Relaxed structures: TiIrSi2

Films of TiIrSi2 with (010) faces were cut to different thicknesses. Each has the bulk's composition, and bare surfaces. Indices refer to the conventional cell of the ordered crystal (Pmc21). The in-plane lattice was held at the bulk's, and all atoms relaxed.

The (010) surface of TiIrSi2 (Pmc21), 4.6 Å film, relaxed in r2SCAN (VASP):
8
Lattice="6.3588 0 0 0 3.8345 0 0 0 16.8623" pbc="T T F"
Si 2.238 0 6.515
Ir 1.154 1.917 7.335
Si 3.646 1.917 7.294
Ti 5.679 0 7.6
Ti 2.5 0 9.262
Ir 4.334 1.917 9.527
Si 0.466 1.917 9.568
Si 5.417 0 10.347

The (010) surface of TiIrSi2 (Pmc21), 9.3 Å film, relaxed in r2SCAN (VASP):
16
Lattice="6.3588 0 0 0 3.8345 0 0 0 21.5042" pbc="T T F"
Si 2.816 0 6.381
Ir 1.369 1.917 7.056
Si 3.593 1.917 7.742
Ti 5.191 0 7.819
Ti 2.022 0 8.922
Si 0.188 1.917 9.034
Ir 4.265 1.917 10.082
Si 5.99 0 10.314
Si 2.811 0 11.191
Ir 1.086 1.917 11.422
Si 3.368 1.917 12.47
Ti 5.202 0 12.582
Ti 2.012 0 13.685
Si 0.414 1.917 13.762
Ir 4.548 1.917 14.448
Si 5.995 0 15.124

The (010) surface of TiIrSi2 (Pmc21), 13.9 Å film, relaxed in r2SCAN (VASP):
24
Lattice="6.3588 0 0 0 3.8345 0 0 0 26.146" pbc="T T F"
Si 2.844 0 6.37
Ir 1.381 1.917 7.086
Si 3.62 1.917 7.722
Ti 5.227 0 7.809
Ti 2.007 0 8.896
Si 0.175 1.917 9.053
Ir 4.264 1.917 10.053
Si 5.997 0 10.329
Si 2.866 0 11.16
Ir 1.159 1.917 11.382
Si 3.43 1.917 12.527
Ti 5.183 0 12.57
Ti 2.004 0 13.576
Si 0.251 1.917 13.619
Ir 4.338 1.917 14.764
Si 6.045 0 14.986
Si 2.817 0 15.817
Ir 1.085 1.917 16.093
Si 3.354 1.917 17.093
Ti 5.186 0 17.25
Ti 2.047 0 18.337
Si 0.441 1.917 18.424
Ir 4.561 1.917 19.06
Si 6.023 0 19.776
